Relaxed structures: Nb8Fe2PdSb4

In Nb8Fe2PdSb4, one Nb atom in 16 was replaced by Ti, Mo or Hf. All runs used one cell of 30 atoms, in which the atoms and the lattice relaxed.

Nb8Fe2PdSb4 (C2), relaxed in r2SCAN:
{"group": "C2", "cell": {"a": 11.616, "b": 10.553, "c": 4.918, "beta": 114.72}, "sites": [["Fe", "2a", 0, 0.4842, 0], ["Fe", "2b", 0, 0.5167, 0.5], ["Nb", "4c", 0.0798, 0.7022, 0.8395], ["Nb", "4c", 0.0808, 0.2993, 0.3274], ["Nb", "4c", 0.2002, 0.5807, 0.4538], ["Nb", "4c", 0.201, 0.4192, 0.941], ["Pd", "2a", 0, 0.9952, 0], ["Sb", "4c", 0.1506, 0.8505, 0.4353], ["Sb", "4c", 0.1507, 0.1501, 0.8808]]}

Nb8Fe2PdSb4 (C2), relaxed in PBEsol:
{"group": "C2", "cell": {"a": 11.508, "b": 10.446, "c": 4.888, "beta": 114.84}, "sites": [["Fe", "2a", 0, 0.4867, 0], ["Fe", "2b", 0, 0.5139, 0.5], ["Nb", "4c", 0.0801, 0.703, 0.8419], ["Nb", "4c", 0.0809, 0.2983, 0.3253], ["Nb", "4c", 0.2012, 0.581, 0.4568], ["Nb", "4c", 0.2021, 0.4189, 0.9398], ["Pd", "2a", 0, 0.9959, 0], ["Sb", "4c", 0.1502, 0.8507, 0.4372], ["Sb", "4c", 0.1503, 0.1498, 0.8766]]}

Nb8Fe2PdSb4 (C2), relaxed in HSE06:
{"group": "C2", "cell": {"a": 11.554, "b": 10.483, "c": 4.906, "beta": 114.8}, "sites": [["Fe", "2a", 0, 0.4836, 0], ["Fe", "2b", 0, 0.5168, 0.5], ["Nb", "4c", 0.0796, 0.7011, 0.8378], ["Nb", "4c", 0.0812, 0.2999, 0.3281], ["Nb", "4c", 0.1995, 0.5807, 0.4529], ["Nb", "4c", 0.2001, 0.4191, 0.9411], ["Pd", "2a", 0, 0.996, 0], ["Sb", "4c", 0.1502, 0.8507, 0.4371], ["Sb", "4c", 0.1509, 0.1503, 0.8785]]}

Ti substituting for Nb in Nb8Fe2PdSb4 (C2), 1 in 16, relaxed in r2SCAN:
30
Lattice="-5.2819 -5.2691 -2.451 5.2629 -5.2521 -2.4466 0.004 -0.023 9.8439" pbc="T T T"
Sb 1.566 -8.932 -3.574
Pd 5.212 -5.253 -2.442
Sb -1.592 -8.953 -1.388
Nb 2.117 -4.423 -1.271
Nb 0.833 -7.368 -1.195
Nb -2.127 -6.119 -1.216
Nb -0.852 -3.144 -1.159
Fe 0.17 -5.254 0.009
Nb -0.872 -7.394 1.195
Nb 0.845 -3.149 1.222
Nb 2.124 -6.111 1.294
Nb -2.137 -4.414 1.26
Sb -1.583 -1.589 1.399
Fe -0.169 -5.283 2.464
Pd 5.227 -5.24 2.493
Sb -1.591 -8.964 3.539
Nb 2.139 -4.431 3.646
Sb 1.576 -1.587 3.602
Nb 0.83 -7.371 3.732
Nb -2.124 -6.133 3.669
Nb -0.844 -3.166 3.725
Sb -3.681 -3.701 3.841
Fe 0.171 -5.26 4.932
Nb -0.868 -7.39 6.123
Sb -3.693 -6.86 6.06
Nb 0.836 -3.182 6.137
Nb 2.135 -6.122 6.213
Ti -2.085 -4.458 6.196
Sb -1.582 -1.625 6.302
Fe -0.206 -5.289 7.385

Ti substituting for Nb in Nb8Fe2PdSb4 (C2), 1 in 16, relaxed in PBEsol:
30
Lattice="-5.2285 -5.2201 -2.4368 5.2112 -5.2024 -2.4374 -0.0007 -0.0139 9.7778" pbc="T T T"
Sb 1.548 -8.852 -3.541
Pd 5.166 -5.204 -2.43
Sb -1.575 -8.871 -1.398
Nb 2.103 -4.376 -1.277
Nb 0.827 -7.305 -1.189
Nb -2.114 -6.062 -1.222
Nb -0.846 -3.101 -1.144
Fe 0.14 -5.195 0.002
Nb -0.862 -7.331 1.167
Nb 0.841 -3.105 1.206
Nb 2.11 -6.055 1.286
Nb -2.123 -4.37 1.26
Sb -1.567 -1.569 1.403
Fe -0.142 -5.225 2.442
Pd 5.177 -5.191 2.469
Sb -1.574 -8.878 3.495
Nb -2.111 -6.07 3.635
Nb 2.123 -4.38 3.608
Sb 1.558 -1.565 3.562
Nb 0.822 -7.309 3.705
Nb -0.839 -3.121 3.713
Sb -3.648 -3.666 3.825
Fe 0.144 -5.212 4.895
Sb -3.664 -6.781 5.999
Nb -0.866 -7.327 6.062
Nb 0.829 -3.136 6.092
Nb 2.115 -6.057 6.174
Ti -2.078 -4.405 6.157
Sb -1.569 -1.6 6.272
Fe -0.196 -5.226 7.328

Ti substituting for Nb in Nb8Fe2PdSb4 (C2), 1 in 16, relaxed in HSE06:
30
Lattice="-5.2535 -5.2393 -2.4368 5.235 -5.2238 -2.4304 0.006 -0.0338 9.8063" pbc="T T T"
Sb 1.557 -8.882 -3.535
Pd 5.189 -5.224 -2.428
Sb -1.582 -8.909 -1.381
Nb 2.1 -4.406 -1.26
Nb 0.826 -7.317 -1.179
Nb -2.102 -6.089 -1.199
Nb -0.853 -3.129 -1.143
Fe 0.186 -5.229 -0.006
Nb -0.874 -7.352 1.214
Nb 0.838 -3.149 1.214
Nb 2.104 -6.078 1.293
Nb -2.127 -4.388 1.268
Sb -1.57 -1.584 1.401
Fe -0.194 -5.245 2.438
Pd 5.204 -5.218 2.488
Sb -1.578 -8.923 3.529
Nb 2.127 -4.427 3.64
Sb 1.57 -1.59 3.581
Nb 0.826 -7.322 3.733
Nb -2.093 -6.105 3.667
Nb -0.84 -3.162 3.716
Sb -3.659 -3.683 3.842
Fe 0.185 -5.217 4.894
Sb -3.668 -6.839 6.035
Nb -0.865 -7.354 6.118
Nb 0.83 -3.19 6.117
Nb 2.131 -6.098 6.19
Ti -2.068 -4.443 6.211
Sb -1.566 -1.628 6.287
Fe -0.22 -5.272 7.34

Mo substituting for Nb in Nb8Fe2PdSb4 (C2), 1 in 16, relaxed in r2SCAN (doubtful: the cells may differ in a second way, such as a distortion that only some of them made, so their differences needn't come from the stated change):
30
Lattice="-5.2683 -5.2675 -2.4831 5.2782 -5.2751 -2.4879 -0.0046 0.0568 9.8219" pbc="T T T"
Sb 1.576 -8.939 -3.556
Sb -1.57 -8.935 -1.363
Nb -2.134 -6.073 -1.359
Nb 2.124 -4.404 -1.267
Nb 0.856 -7.365 -1.208
Nb -0.868 -3.158 -1.246
Fe -0.179 -5.241 -0.05
Sb -3.684 -6.826 1.01
Nb -0.829 -7.365 1.174
Nb 2.121 -6.107 1.213
Nb -2.126 -4.409 1.248
Nb 0.868 -3.129 1.151
Sb -1.576 -1.572 1.32
Fe 0.161 -5.263 2.413
Pd -5.209 -5.249 2.445
Nb -2.12 -6.071 3.618
Nb 2.104 -4.389 3.632
Nb 0.858 -7.378 3.707
Nb -0.847 -3.138 3.7
Sb -3.68 -3.663 3.868
Fe -0.15 -5.238 4.874
Sb 3.679 -3.641 6.016
Nb -0.863 -7.324 6.081
Nb 2.114 -6.066 6.13
Nb 0.84 -3.093 6.072
Mo -2.119 -4.398 6.178
Sb -1.609 -1.582 6.217
Pd -5.209 -5.202 7.336
Fe 0.152 -5.213 7.32
Sb 1.566 -1.516 8.403

Mo substituting for Nb in Nb8Fe2PdSb4 (C2), 1 in 16, relaxed in PBEsol (doubtful: the cells may differ in a second way, such as a distortion that only some of them made, so their differences needn't come from the stated change):
30
Lattice="-5.2144 -5.2105 -2.4627 5.2246 -5.2171 -2.4704 -0.0072 0.048 9.7641" pbc="T T T"
Sb 1.564 -8.848 -3.527
Sb -1.552 -8.844 -1.372
Nb -2.12 -6.016 -1.352
Nb 2.112 -4.354 -1.272
Nb 0.85 -7.3 -1.192
Nb -0.857 -3.108 -1.214
Fe -0.142 -5.191 -0.039
Sb -3.647 -6.75 1.007
Nb 0.859 -3.084 1.14
Nb -0.824 -7.302 1.154
Nb 2.108 -6.044 1.222
Nb -2.112 -4.358 1.256
Sb -1.56 -1.552 1.339
Pd -5.174 -5.198 2.437
Fe 0.125 -5.21 2.407
Nb -2.109 -6.012 3.595
Nb 2.098 -4.346 3.599
Nb 0.85 -7.318 3.7
Nb -0.841 -3.095 3.693
Sb -3.646 -3.63 3.852
Fe -0.111 -5.188 4.852
Sb -3.669 -6.71 5.885
Nb -0.857 -7.265 6.036
Sb 3.642 -3.61 5.959
Nb 0.833 -3.052 6.031
Nb 2.102 -6.009 6.112
Mo -2.105 -4.359 6.143
Sb -1.591 -1.569 6.208
Pd -5.177 -5.155 7.301
Fe 0.11 -5.155 7.288

Hf substituting for Nb in Nb8Fe2PdSb4 (C2), 1 in 16, relaxed in r2SCAN:
30
Lattice="-5.2958 -5.2921 -2.4764 5.2568 -5.2706 -2.4395 0.0349 -0.0243 9.8834" pbc="T T T"
Sb 1.54 -8.967 -3.536
Fe -0.186 -5.352 -2.439
Nb 2.116 -4.454 -1.268
Nb 0.827 -7.396 -1.193
Nb -2.127 -6.156 -1.192
Nb -0.853 -3.168 -1.155
Fe 0.175 -5.268 0.028
Sb 3.687 -3.694 1.072
Nb -0.88 -7.413 1.196
Nb 0.848 -3.163 1.23
Nb 2.134 -6.128 1.313
Nb -2.129 -4.436 1.258
Sb 1.568 -8.966 1.352
Sb -1.572 -1.59 1.382
Fe -0.159 -5.314 2.484
Pd 5.231 -5.244 2.498
Sb -1.581 -9.001 3.552
Sb 1.583 -1.595 3.625
Nb 0.837 -7.385 3.74
Nb -2.125 -6.165 3.657
Nb 2.153 -4.441 3.675
Nb -0.828 -3.177 3.709
Pd -0.021 -10.565 4.963
Fe 0.192 -5.273 4.956
Nb -0.855 -7.418 6.151
Nb 2.16 -6.153 6.246
Hf -2.148 -4.452 6.214
Nb 0.851 -3.215 6.158
Sb -1.547 -1.591 6.331
Sb 1.602 -1.643 8.542

Hf substituting for Nb in Nb8Fe2PdSb4 (C2), 1 in 16, relaxed in PBEsol:
30
Lattice="-5.2401 -5.2411 -2.4584 5.2083 -5.223 -2.4292 0.0275 -0.018 9.8133" pbc="T T T"
Sb 1.523 -8.889 -3.503
Fe -0.158 -5.293 -2.428
Nb 2.106 -4.409 -1.271
Nb 0.824 -7.337 -1.181
Nb -2.108 -6.096 -1.197
Nb -0.848 -3.129 -1.141
Fe 0.152 -5.216 0.024
Sb 3.653 -3.662 1.047
Nb -0.869 -7.35 1.172
Nb 0.843 -3.123 1.213
Sb 1.55 -8.883 1.346
Nb 2.124 -6.073 1.307
Nb -2.116 -4.393 1.259
Sb -1.557 -1.573 1.386
Fe -0.13 -5.257 2.464
Pd 5.184 -5.199 2.469
Sb -1.566 -8.912 3.512
Nb -2.113 -6.1 3.624
Nb 2.137 -4.392 3.635
Sb 1.565 -1.577 3.582
Nb 0.831 -7.323 3.713
Nb -0.826 -3.132 3.697
Sb 3.677 -6.785 3.873
Fe 0.167 -5.23 4.921
Nb -0.852 -7.355 6.09
Nb 0.842 -3.171 6.107
Nb 2.142 -6.093 6.204
Hf -2.137 -4.399 6.176
Pd 5.218 -5.225 7.38
Sb 1.575 -1.619 8.465

Hf substituting for Nb in Nb8Fe2PdSb4 (C2), 1 in 16, relaxed in HSE06:
30
Lattice="-5.281 -5.2704 -2.469 5.2205 -5.2363 -2.4129 0.0527 -0.0391 9.8471" pbc="T T T"
Sb 1.517 -8.913 -3.483
Fe -0.219 -5.357 -2.421
Nb 2.088 -4.437 -1.25
Nb 0.811 -7.341 -1.169
Nb -2.112 -6.132 -1.169
Nb -0.861 -3.154 -1.145
Pd -0.078 -10.473 0.039
Fe 0.192 -5.234 0.038
Sb 3.67 -3.677 1.063
Nb -0.895 -7.369 1.212
Nb 0.841 -3.161 1.22
Nb 2.122 -6.096 1.311
Nb -2.12 -4.413 1.27
Sb 1.552 -8.917 1.376
Sb -1.559 -1.587 1.37
Fe -0.18 -5.324 2.483
Sb -1.574 -8.967 3.536
Nb -2.112 -6.149 3.646
Sb 1.577 -1.597 3.614
Nb 0.824 -7.327 3.733
Nb 2.139 -4.435 3.677
Nb -0.825 -3.184 3.679
Fe 0.212 -5.23 4.943
Pd -0.016 -10.508 4.962
Nb 0.853 -3.226 6.123
Nb -0.855 -7.381 6.15
Nb 2.158 -6.128 6.232
Hf -2.128 -4.449 6.212
Sb -1.524 -1.6 6.308
Sb 1.606 -1.656 8.506
